Relaxed structures: In3Al2GaSe4Te2

A uniaxial stress strained a sheet of In3Al2GaSe4Te2 along a shortest lattice vector. Positive strain is tensile. The atoms and the rest of the lattice relaxed, so that the only stress is the imposed one.

A sheet of In3Al2GaSe4Te2, relaxed in PBEsol (VASP):
12
Lattice="-1.9827 -10.2442 0 3.9654 0 0 0 0 18.4868" pbc="T T F"
Te 0 -9.069 6.501
Se 1.983 -5.601 6.779
Se 0 -2.393 6.794
Al 1.983 -3.442 7.809
In 0 -0.033 8.046
In 0 -6.748 8.14
In 1.983 -3.317 10.473
Ga 0 -0.031 10.65
Al 0 -6.934 10.795
Se 0 -9.178 11.741
Se 0 -2.157 11.838
Te 1.983 -5.735 12.057

A sheet of In3Al2GaSe4Te2, +0.75% uniaxial strain along a shortest lattice vector, relaxed in PBEsol (VASP):
12
Lattice="-1.9976 -10.2248 0 3.9952 0 0 0 0 18.4868" pbc="T T F"
Te 0 -9.055 6.505
Se 1.998 -5.593 6.784
Se 0 -2.393 6.801
Al 1.998 -3.432 7.811
In 0 -0.028 8.043
In 0 -6.73 8.14
In 1.998 -3.306 10.475
Ga 0 -0.028 10.648
Al 0 -6.92 10.795
Se 0 -9.165 11.734
Se 0 -2.155 11.834
Te 1.998 -5.729 12.051

A sheet of In3Al2GaSe4Te2, +1.5% uniaxial strain along a shortest lattice vector, relaxed in PBEsol (VASP):
12
Lattice="-2.0125 -10.2044 0 4.0249 0 0 0 0 18.4868" pbc="T T F"
Te 0 -9.04 6.508
Se 2.012 -5.585 6.791
Se 0 -2.395 6.809
Al 2.012 -3.423 7.813
In 0 -0.025 8.038
In 0 -6.712 8.141
In 2.012 -3.294 10.478
Ga 0 -0.025 10.644
Al 0 -6.903 10.796
Se 0 -9.15 11.727
Se 0 -2.152 11.829
Te 2.012 -5.721 12.046

A sheet of In3Al2GaSe4Te2, +3% uniaxial strain along a shortest lattice vector, relaxed in PBEsol (VASP):
12
Lattice="-2.0422 -10.1638 0 4.0844 0 0 0 0 18.4868" pbc="T T F"
Te 0 -9.01 6.517
Se 2.042 -5.568 6.804
Se 0 -2.397 6.824
Al 2.042 -3.403 7.818
In 0 -0.018 8.031
In 0 -6.675 8.142
In 2.042 -3.271 10.482
Ga 0 -0.019 10.639
Al 0 -6.871 10.798
Se 0 -9.122 11.714
Se 0 -2.148 11.819
Te 2.042 -5.706 12.035

A sheet of In3Al2GaSe4Te2, +3% uniaxial strain along a shortest lattice vector, other dimensions held, relaxed in PBEsol (VASP):
12
Lattice="-2.0422 -10.2443 0 4.0844 0 0 0 0 18.4868" pbc="T T F"
Te 0 -9.078 6.522
Se 2.042 -5.603 6.812
Se 0 -2.416 6.834
Al 2.042 -3.433 7.823
In 0 -0.022 8.027
In 0 -6.73 8.139
In 2.042 -3.297 10.488
Ga 0 -0.023 10.636
Al 0 -6.933 10.795
Se 0 -9.191 11.704
Se 0 -2.157 11.816
Te 2.042 -5.754 12.024
